Crystal record: Cd4MnO5 (C2/m)

The starting structure is Materials Project mp-1176452.

Method
VASP relaxed the atoms and the lattice in PBE+U, with PBE PAW potentials (O, Mn_pv, Cd), a 520 eV cutoff, Gaussian smearing of 0.05 eV, U = 3.9 eV on Mn d and 7×7×2 k-points along the computed cell's own vectors. r2SCAN was run once at that geometry, with no U, from the same starting spins. The spins are collinear and spin–orbit coupling is left out, so no moment has an orbital part. An atom's moment is the part within a sphere round it, so the atoms' moments needn't add up to the cell's. In a test, such moments on V to Ni lay typically 0.2 to 0.4 μB from measured ordered moments. In a test, a search of spin orders like the one below ended with antiparallel spins for three in four known antiferromagnets, and with parallel ones for seven in eight ferromagnets.

Computing times, on virtual CPUs of a shared server
Method | k-points | Work | Runs | Total CPU time
PBE+U (VASP) | 7×7×2 | 1 cell of 20 atoms, relaxed | 4 | 2 h
r2SCAN (VASP) | 7×7×2 | 1 cell of 20 atoms, fixed geometry | 1 | 56 min
A total includes any relaxation, mostly from another method's geometry, and further runs for band edges, spin states, other properties or references, whose cells and meshes can differ.

In a metal, r2SCAN tends to overstate moments. The PBE+U formation energy is against the pure elements, each relaxed by the same method but with no U on Mn. It includes the fitted corrections of Wang et al. (2021) that the Materials Project uses: −0.687 eV for each O and −1.668 eV for each Mn. In a test on known compounds, such values lay typically 0.05 eV per atom from measured enthalpies, and over 0.18 in one case of ten. It doesn't show whether the crystal is stable against other compounds.

Structure
The crystal is monoclinic, C2/m (No. 12), with a = 14.604 Å, b = 3.338 Å, c = 11.101 Å, β = 102.1°. These and the sites are of the conventional cell, and the computed one has 20 atoms.

Element | Site | Position | Spin moment in PBE+U (μB) | Spin moment in r2SCAN (μB)
O | 4i | 0.5459, 0, 0.1513 | 0.02 | 0.03
O | 4i | 0.8534, 0, 0.0613 | 0.02 | 0.05
O | 4i | 0.0534, 0, 0.6599 | 0.02 | 0.04
O | 4i | 0.3507, 0, 0.5493 | 0.01 | 0.01
O | 4i | 0.2533, 0, 0.2449 | 0.02 | 0.03
Mn | 4i | 0.3999, 0, 0.2006 | 4.61 | 4.52
Cd | 2a | 0, 0, 0 | 0.00 | 0.00
Cd | 2d | 0, 1/2, 1/2 | 0.02 | 0.02
Cd | 4i | 0.6982, 0, 0.0960 | 0.01 | 0.02
Cd | 4i | 0.1000, 0, 0.2988 | 0.00 | 0.00
Cd | 4i | 0.2003, 0, 0.6029 | 0.00 | 0.00

Results
Net spin moment of the 20-atom cell: PBE+U gives 9.94 μB, r2SCAN gives 9.94 μB
Formation energy: PBE+U gives −1.473 eV/atom
Volume: PBE+U gives 13.23 Å³ per atom

In PBE+U the state given has parallel spins, and no gap or one of under 0.1 eV. Its spins started with sizes of 5 μB on Mn. The crystal was first relaxed from a start with parallel spins, and one other pattern of signs was then tried at that geometry. The first state is the one given. The other had antiparallel spins that cancel, and lay within 1 meV per atom of Mn of it, above or below. So small a difference leaves the true order open. The relaxation kept the symmetry of the atoms and their starting spins. Any distortions of under 0.02 Å were then averaged out.